Relaxed structures from a DFT study of interstitial Mg in Y2O3 (Ia-3)

They can include metastable forms and reference structures, such as a clean host or a free molecule. Learned potentials proposed many of the starting structures, and made any amorphous part.

A periodic cell (MgO48Y32, charge +1, net moment 1 μB), relaxed in DD-RSH-CAM:
81
Lattice="0 0 -10.6087 0 10.6087 0 10.6087 0 0" pbc="T T T"
Y 5.293 5.304 -10.6
Y 2.645 8.295 -10.582
O 3.862 1.399 -9.577
O 6.791 3.916 -9.58
O 1.441 6.699 -9.548
O 9.109 9.197 -9.521
O 9.176 6.234 -9.251
O 6.703 1.079 -9.157
O 1.022 3.837 -9.235
O 6.33 6.796 -9.205
O 4.27 9.137 -9.225
O 9.784 1.27 -9.106
O 3.905 4.256 -9.128
O 1.381 9.656 -9.098
Y 5.319 2.711 -8.318
Y 10.452 7.729 -8.255
Y 3.165 0.011 -7.962
Y 8.136 0.001 -7.953
Y 2.306 5.317 -7.96
Mg 0.229 10.608 -7.976
Y 7.605 5.39 -7.893
Y 10.575 2.815 -7.579
Y 5.274 7.918 -7.578
O 1.359 1.019 -6.857
O 9.186 4.261 -6.775
O 3.887 6.346 -6.781
O 9.83 9.408 -6.823
O 6.697 9.529 -6.773
O 4.275 1.491 -6.688
O 6.33 3.845 -6.682
O 1.076 6.772 -6.684
O 9.105 1.407 -6.378
O 1.464 3.92 -6.361
O 6.662 6.701 -6.267
O 3.842 9.229 -6.337
Y 7.985 8.231 -5.358
Y 2.665 2.321 -5.308
Y 7.92 3.009 -5.304
Y 5.258 5.301 -5.287
Y 10.541 5.37 -5.322
Y 2.627 7.622 -5.304
Y 5.31 10.588 -5.267
Y 10.546 0.077 -5.121
O 6.779 1.373 -4.252
O 3.784 3.904 -4.245
O 9.091 6.694 -4.203
O 1.46 9.261 -4.237
O 1.076 1.53 -3.922
O 9.531 3.825 -3.93
O 4.212 6.787 -3.905
O 6.342 9.103 -3.924
O 3.925 1.043 -3.825
O 6.656 4.249 -3.809
O 1.355 6.366 -3.823
O 9.204 9.546 -3.828
Y 5.287 2.664 -2.994
Y 10.6 7.926 -2.998
Y 2.337 0 -2.654
Y 2.979 5.305 -2.65
Y 7.568 10.582 -2.674
Y 8.275 5.299 -2.649
Y 0 2.688 -2.321
Y 5.292 7.937 -2.309
O 9.203 1.047 -1.507
O 1.38 4.237 -1.499
O 6.663 6.345 -1.476
O 3.92 9.559 -1.479
O 6.365 1.501 -1.383
O 4.24 3.819 -1.377
O 9.546 6.79 -1.398
O 1.071 9.08 -1.392
O 1.457 1.353 -1.07
O 9.121 3.895 -1.06
O 6.778 9.231 -1.051
O 3.793 6.693 -1.027
Y 10.553 10.527 -0.191
Y 5.296 0.004 -0.039
Y 7.933 2.318 -0.03
Y 2.636 2.986 -0.002
Y 10.607 5.304 -0.049
Y 7.929 7.585 -0.014

A periodic cell (MgO48Y32), relaxed in DD-RSH-CAM:
81
Lattice="0 0 -10.6087 0 10.6087 0 10.6087 0 0" pbc="T T T"
Y 5.234 5.263 -10.588
Y 2.614 2.965 -10.519
Y 0.273 0.128 -10.443
O 3.953 1.405 -9.581
O 1.471 6.674 -9.577
O 9.103 9.207 -9.621
O 6.762 3.901 -9.537
O 6.841 0.745 -9.434
O 4.236 9.142 -9.283
O 9.446 1.477 -9.217
O 1.007 3.904 -9.226
O 9.206 6.329 -9.15
O 6.318 6.753 -9.237
O 3.902 4.243 -9.087
O 1.399 9.446 -9.068
Y 10.575 7.943 -8.303
Y 5.367 2.598 -8.244
Y 2.951 0.066 -7.997
Y 2.288 5.309 -7.949
Y 7.577 5.316 -7.927
Y 8.238 0.127 -7.739
Y 0.08 2.59 -7.649
Y 5.27 7.979 -7.633
O 9.203 4.26 -6.815
O 3.897 6.382 -6.788
O 6.669 9.504 -6.779
O 1.406 1.001 -6.695
O 4.186 1.524 -6.71
O 6.275 3.932 -6.704
O 1.016 6.787 -6.691
O 9.531 9.137 -6.693
O 1.483 3.907 -6.364
O 6.769 6.704 -6.353
O 3.804 9.243 -6.376
O 9.254 1.401 -6.263
Y 5.302 0.056 -5.401
Y 7.907 2.979 -5.417
Y 2.635 2.302 -5.29
Y 5.279 5.328 -5.31
Y 10.597 5.27 -5.324
Y 2.639 7.616 -5.316
Y 7.949 8.278 -5.318
Y 0.038 10.585 -5.294
O 6.775 1.403 -4.281
O 3.805 3.936 -4.25
O 9.126 6.677 -4.271
O 1.484 9.197 -4.232
O 1.039 1.462 -3.898
O 9.566 3.792 -3.929
O 6.676 4.26 -3.854
O 4.237 6.802 -3.909
O 6.351 9.13 -3.927
O 3.93 1.054 -3.838
O 1.368 6.34 -3.816
O 9.224 9.553 -3.83
Y 5.293 2.669 -3.015
Y -0.001 7.957 -2.976
Y 7.582 0.022 -2.825
Y 8.309 5.274 -2.722
Y 2.318 10.586 -2.688
Y 2.977 5.275 -2.65
Y 0.015 2.636 -2.323
Y 5.304 7.916 -2.337
O 3.94 9.503 -1.551
O 1.361 4.216 -1.494
O 6.676 6.314 -1.494
O 6.394 1.493 -1.436
O 4.25 3.798 -1.375
O 9.555 6.744 -1.409
O 9.138 0.855 -1.295
O 1.092 9.14 -1.348
O 1.527 1.391 -1.13
O 9.137 3.902 -1.094
O 3.817 6.657 -1.056
O 6.902 9.25 -1.029
Y 5.164 0.029 -0.096
Y 7.937 2.462 -0.019
Y 0.029 5.307 -0.017
Y 7.948 7.438 -0.012
Y 2.647 8.251 -0.004
Mg 8.06 10.38 -0.011

A periodic cell (MgO48Y32, charge +1, net moment 1 μB), relaxed in DD-RSH-CAM:
81
Lattice="0 0 -10.6087 0 10.6087 0 10.6087 0 0" pbc="T T T"
Y 2.673 8.295 -10.603
O 3.827 1.393 -9.554
O 6.783 3.915 -9.569
O 1.481 6.684 -9.551
O 9.119 9.23 -9.447
O 1.03 3.83 -9.216
O 9.209 6.314 -9.151
O 6.334 6.794 -9.225
O 4.258 9.141 -9.21
O 6.672 1.082 -9.138
O 9.719 1.3 -9.139
O 3.906 4.258 -9.129
O 1.345 9.574 -9.075
Y 5.29 2.694 -8.313
Y 10.585 7.788 -8.323
Mg 0.161 0.005 -8.048
Y 2.318 5.302 -7.952
Y 7.567 5.324 -7.974
Y 8.105 0.013 -7.942
Y 3.135 10.602 -7.947
Y 10.561 2.825 -7.582
Y 5.286 7.918 -7.599
O 1.321 1.003 -6.905
O 9.198 4.325 -6.77
O 3.899 6.352 -6.775
O 9.784 9.343 -6.828
O 6.68 9.531 -6.755
O 4.26 1.475 -6.681
O 6.328 3.836 -6.69
O 1.015 6.761 -6.675
O 9.106 1.416 -6.406
O 1.467 3.911 -6.346
O 6.773 6.697 -6.348
O 3.839 9.223 -6.324
Y 2.676 2.324 -5.298
Y 7.922 3.01 -5.297
Y 5.285 5.311 -5.288
Y 2.612 7.624 -5.28
Y 7.926 8.304 -5.277
Y 10.57 0.069 -5.168
Y 10.597 5.33 -5.245
Y 5.308 10.603 -5.244
O 6.793 1.371 -4.255
O 3.806 3.913 -4.263
O 9.094 6.709 -4.254
O 1.447 9.265 -4.238
O 1.074 1.534 -3.945
O 9.542 3.822 -3.923
O 4.227 6.789 -3.915
O 6.362 9.087 -3.908
O 9.185 9.59 -3.934
O 3.929 1.05 -3.82
O 6.668 4.252 -3.819
O 1.363 6.362 -3.8
Y 5.311 2.648 -2.989
Y 10.529 7.993 -2.95
Y 2.335 0 -2.649
Y 2.986 5.304 -2.646
Y 8.292 5.295 -2.642
Y 7.628 10.532 -2.59
Y 0.007 2.679 -2.308
Y 5.285 7.944 -2.288
O 9.196 1.136 -1.521
O 1.384 4.242 -1.475
O 6.687 6.357 -1.491
O 3.916 9.569 -1.482
O 6.369 1.492 -1.368
O 4.246 3.81 -1.378
O 9.584 6.688 -1.394
O 1.143 9.067 -1.393
O 1.446 1.343 -1.092
O 9.117 3.903 -1.03
O 3.811 6.686 -1.036
O 6.683 9.222 -1.003
Y 10.457 10.451 -0.281
Y 7.996 7.658 -0.077
Y 5.275 0.016 -0.037
Y 7.948 2.31 -0.017
Y 2.627 2.97 -0.005
Y 5.303 5.316 -0.006
Y 10.602 5.277 -0.029

A periodic cell (MgO48Y32), relaxed in DD-RSH-CAM:
81
Lattice="0 0 -10.6087 0 10.6087 0 10.6087 0 0" pbc="T T T"
Y 7.949 2.435 -10.588
Y 2.682 3.027 -10.577
Y 5.25 5.278 -10.587
Y 0.201 0.028 -10.533
O 9.16 9.142 -9.751
O 6.747 3.894 -9.554
O 1.466 6.673 -9.572
O 3.834 1.388 -9.548
O 6.842 0.703 -9.446
O 4.237 9.13 -9.274
O 9.535 1.443 -9.192
O 1.04 3.805 -9.231
O 6.336 6.751 -9.24
O 3.886 4.296 -9.133
O 9.218 6.306 -9.146
O 1.399 9.515 -9.084
Y 10.568 7.954 -8.307
Y 5.418 2.559 -8.176
Y 2.298 5.307 -7.947
Y 7.564 5.309 -7.932
Y 2.996 10.604 -7.931
Y 8.183 0.225 -7.687
Y 10.603 2.659 -7.583
Y 5.293 7.962 -7.632
O 1.391 1.042 -6.8
O 9.188 4.275 -6.791
O 3.891 6.386 -6.787
O 6.682 9.472 -6.791
O 4.148 1.523 -6.698
O 6.2 3.996 -6.723
O 1.016 6.803 -6.698
O 9.543 9.154 -6.706
O 1.465 3.928 -6.355
O 6.78 6.706 -6.352
O 3.824 9.245 -6.382
O 9.297 1.433 -6.19
Y 7.823 2.941 -5.478
Y 5.367 0.103 -5.425
Y 2.634 2.32 -5.293
Y 10.587 5.287 -5.305
Y 5.28 5.355 -5.292
Y 2.645 7.622 -5.321
Y 7.96 8.288 -5.328
Y 0.052 10.58 -5.317
O 3.796 3.948 -4.252
O 9.124 6.684 -4.264
O 6.779 1.416 -4.218
O 1.507 9.208 -4.236
O 1.058 1.46 -3.892
O 9.614 3.812 -3.898
O 6.67 4.26 -3.861
O 4.227 6.827 -3.906
O 6.368 9.13 -3.934
O 3.93 1.077 -3.834
O 1.373 6.357 -3.824
O 9.24 9.564 -3.837
Y 5.299 2.672 -3.008
Y 10.607 7.952 -2.991
Y 7.578 0.009 -2.81
Y 2.984 5.306 -2.668
Y 8.318 5.25 -2.732
Y 2.332 10.595 -2.698
Y 0.023 2.649 -2.318
Y 5.316 7.93 -2.335
O 1.379 4.222 -1.503
O 6.683 6.306 -1.513
O 3.928 9.512 -1.543
O 6.366 1.495 -1.405
O 4.244 3.817 -1.381
O 9.582 6.704 -1.417
O 1.085 9.124 -1.366
O 9.105 0.8 -1.271
O 1.518 1.385 -1.052
O 9.148 3.871 -1.073
O 3.818 6.673 -1.062
O 6.859 9.22 -1.034
Y 5.125 0.052 -0.088
Y 0.032 5.28 -0.006
Y 7.966 7.402 -0.036
Y 2.658 8.251 -0.005
Mg 8.004 10.318 -0.003
